Hexagonal Sc2BiSb from first principles

This crystal was built from ScSb (P63/mmc) by making a 2 + 2 superlattice of Sb and Bi (0001) planes, then rearranging the Bi and Sb atoms into a pattern of space group P-6m2.

How was it computed?
Structure relaxed by r2SCAN in the program VASP. Also run on that structure: the hybrid HSE06 (VASP). Relaxed separately: PBEsol (VASP).

Computing times, on virtual CPUs of a shared Intel Xeon server
Method | k-points | One run
r2SCAN (VASP) | 10×10×1 | not given
r2SCAN (GPAW) | 10×10×1 | 53 min on 8 CPUs
PBEsol (VASP) | 10×10×1 | not given
r2SCAN-L (VASP) | 10×10×1 | not given
HSE06 (VASP) | 10×10×1 | not given
One run is the wall time to compute the 16-atom cell from scratch, at fixed geometry with those k-points, plus any analysis of its bands, orbitals and charges, which differs between methods. HSE06 (VASP) takes its exact exchange from every second k-point along each axis.

HSE06 tends to make a metal's bands too wide and its moments too large, so a GGA is often nearer to measurement. The density of states is a broadened average over interpolated bands, and can be 20% or more from the value at the Fermi level itself. The k-mesh alone can make changes of about 3% in the density of states, so its trend here is hardly resolved.

Where are the atoms?
The crystal is hexagonal (P-6m2). Its primitive cell in fractional coordinates:
a, b, c = 4.214, 4.214, 27.705 Å; α, β, γ = 90°, 90°, 120°
Sc 0.3333 0.6667 0.3154
Sc 0.3333 0.6667 0.8096
Sc 0.6667 0.3333 0.1899
Sc 0.6667 0.3333 0.69
Sc 0.6667 0.3333 0.0601
Sc 0.6667 0.3333 0.56
Sc 0.3333 0.6667 0.4404
Sc 0.3333 0.6667 0.9346
Bi 0 0 0.9978
Bi 0 0 0.2522
Bi 0.3333 0.6667 0.125
Bi 0.3333 0.6667 0.625
Sb 0 0 0.5003
Sb 0 0 0.7497
Sb 0.6667 0.3333 0.3774
Sb 0.6667 0.3333 0.8726

What does the calculation predict?
Formation energy (eV/atom): r2SCAN gives −0.996, PBEsol gives −0.854
Volume per atom (Å³): r2SCAN gives 26.63, PBEsol gives 25.63
Density of states within 0.4 eV of E_F (states/eV per atom): r2SCAN gives 0.22, HSE06 gives 0.15, PBEsol gives 0.29

It has no band gap in r2SCAN, and the states at the Fermi level are mainly Sc d. It has none in HSE06 either.

What is known of its stability?
At 0 K, the machine-learned potential MACE-MPA-0 finds no imaginary vibration in a supercell of 64 atoms. In r2SCAN another ordering, of space group P63/mmc, lies 6 meV/atom lower.